Relaxed structures: ZrFe2Zn20

In ZrFe2Zn20, a fraction x of the Zr atoms was replaced by Ti. Every composition used one cell of 46 atoms with 2 of these sites, and the atoms and the lattice relaxed.

ZrFe2Zn20 (Fd-3m), relaxed in r2SCAN (our DFT code):
{"group": "Fd-3m", "origin": 2, "cell": {"a": 13.726}, "sites": [["Fe", "16d", 0, 0, 0.5], ["Zn", "16c", 0, 0, 0], ["Zn", "48f", 0.011, 0.375, 0.875], ["Zn", "96g", 0.0592, 0.0592, 0.3253], ["Zr", "8a", 0.125, 0.125, 0.125]]}

ZrFe2Zn20 (Fd-3m), relaxed in PBEsol (our DFT code):
{"group": "Fd-3m", "origin": 2, "cell": {"a": 13.661}, "sites": [["Fe", "16d", 0, 0, 0.5], ["Zn", "16c", 0, 0, 0], ["Zn", "48f", 0.0111, 0.375, 0.875], ["Zn", "96g", 0.0593, 0.0593, 0.325], ["Zr", "8a", 0.125, 0.125, 0.125]]}

ZrFe2Zn20 (Fd-3m), relaxed in WC (Quantum ESPRESSO):
{"group": "Fd-3m", "origin": 2, "cell": {"a": 13.651}, "sites": [["Fe", "16d", 0, 0, 0.5], ["Zn", "16c", 0, 0, 0], ["Zn", "48f", 0.0112, 0.375, 0.875], ["Zn", "96g", 0.0594, 0.0594, 0.3248], ["Zr", "8a", 0.125, 0.125, 0.125]]}

ZrFe2Zn20 (Fd-3m), relaxed in r2SCAN-L (VASP):
{"group": "Fd-3m", "origin": 2, "cell": {"a": 13.829}, "sites": [["Fe", "16d", 0, 0, 0.5], ["Zn", "16c", 0, 0, 0], ["Zn", "48f", 0.0113, 0.375, 0.875], ["Zn", "96g", 0.0592, 0.0592, 0.3251], ["Zr", "8a", 0.125, 0.125, 0.125]]}

ZrFe2Zn20 (Fd-3m), relaxed in HSE06 (our DFT code):
{"group": "Fd-3m", "origin": 2, "cell": {"a": 13.875}, "sites": [["Fe", "16d", 0, 0, 0.5], ["Zn", "16c", 0, 0, 0], ["Zn", "48f", 0.0105, 0.375, 0.875], ["Zn", "96g", 0.0591, 0.0591, 0.3255], ["Zr", "8a", 0.125, 0.125, 0.125]]}

ZrTiFe4Zn40 (F-43m), relaxed in PBEsol (our DFT code):
{"group": "F-43m", "cell": {"a": 13.632}, "sites": [["Fe", "16e", 0.125, 0.125, 0.875], ["Ti", "4b", 0, 0, 0.5], ["Zn", "16e", 0.1228, 0.1228, 0.3772], ["Zn", "24f", 0, 0, 0.1364], ["Zn", "24g", 0.1138, 0.25, 0.75], ["Zn", "48h", 0.0501, 0.1844, 0.1844], ["Zn", "48h", 0.0654, 0.0654, 0.6989], ["Zr", "4c", 0.25, 0.25, 0.25]]}

ZrTiFe4Zn40 (F-43m), relaxed in WC (Quantum ESPRESSO):
{"group": "F-43m", "cell": {"a": 13.618}, "sites": [["Fe", "16e", 0.125, 0.125, 0.875], ["Ti", "4b", 0, 0, 0.5], ["Zn", "16e", 0.1228, 0.1228, 0.3772], ["Zn", "24f", 0, 0, 0.1365], ["Zn", "24g", 0.1137, 0.25, 0.75], ["Zn", "48h", 0.0503, 0.1845, 0.1845], ["Zn", "48h", 0.0653, 0.0653, 0.6987], ["Zr", "4c", 0.25, 0.25, 0.25]]}

ZrTiFe4Zn40 (F-43m), relaxed in r2SCAN-L (VASP):
{"group": "F-43m", "cell": {"a": 13.797}, "sites": [["Fe", "16e", 0.125, 0.125, 0.875], ["Ti", "4b", 0, 0, 0.5], ["Zn", "16e", 0.1232, 0.1232, 0.3768], ["Zn", "24f", 0, 0, 0.1367], ["Zn", "24g", 0.1136, 0.25, 0.75], ["Zn", "48h", 0.05, 0.1842, 0.1842], ["Zn", "48h", 0.0654, 0.0654, 0.6986], ["Zr", "4c", 0.25, 0.25, 0.25]]}

ZrTiFe4Zn40 (F-43m), relaxed in HSE06 (our DFT code):
{"group": "F-43m", "cell": {"a": 13.84}, "sites": [["Fe", "16e", 0.125, 0.125, 0.875], ["Ti", "4b", 0, 0, 0.5], ["Zn", "16e", 0.1229, 0.1229, 0.3771], ["Zn", "24f", 0, 0, 0.1357], ["Zn", "24g", 0.1145, 0.25, 0.75], ["Zn", "48h", 0.0496, 0.1842, 0.1842], ["Zn", "48h", 0.0656, 0.0656, 0.6994], ["Zr", "4c", 0.25, 0.25, 0.25]]}

TiFe2Zn20 (Fd-3m), relaxed in PBEsol (our DFT code):
{"group": "Fd-3m", "origin": 2, "cell": {"a": 13.599}, "sites": [["Fe", "16d", 0, 0, 0.5], ["Ti", "8a", 0.125, 0.125, 0.125], ["Zn", "16c", 0, 0, 0], ["Zn", "48f", 0.0115, 0.375, 0.875], ["Zn", "96g", 0.0598, 0.0598, 0.3237]]}

TiFe2Zn20 (Fd-3m), relaxed in r2SCAN-L (VASP):
{"group": "Fd-3m", "origin": 2, "cell": {"a": 13.765}, "sites": [["Fe", "16d", 0, 0, 0.5], ["Ti", "8a", 0.125, 0.125, 0.125], ["Zn", "16c", 0, 0, 0], ["Zn", "48f", 0.0117, 0.375, 0.875], ["Zn", "96g", 0.0597, 0.0597, 0.3236]]}

TiFe2Zn20 (Fd-3m), relaxed in HSE06 (our DFT code):
{"group": "Fd-3m", "origin": 2, "cell": {"a": 13.805}, "sites": [["Fe", "16d", 0, 0, 0.5], ["Ti", "8a", 0.125, 0.125, 0.125], ["Zn", "16c", 0, 0, 0], ["Zn", "48f", 0.0108, 0.375, 0.875], ["Zn", "96g", 0.0596, 0.0596, 0.3243]]}
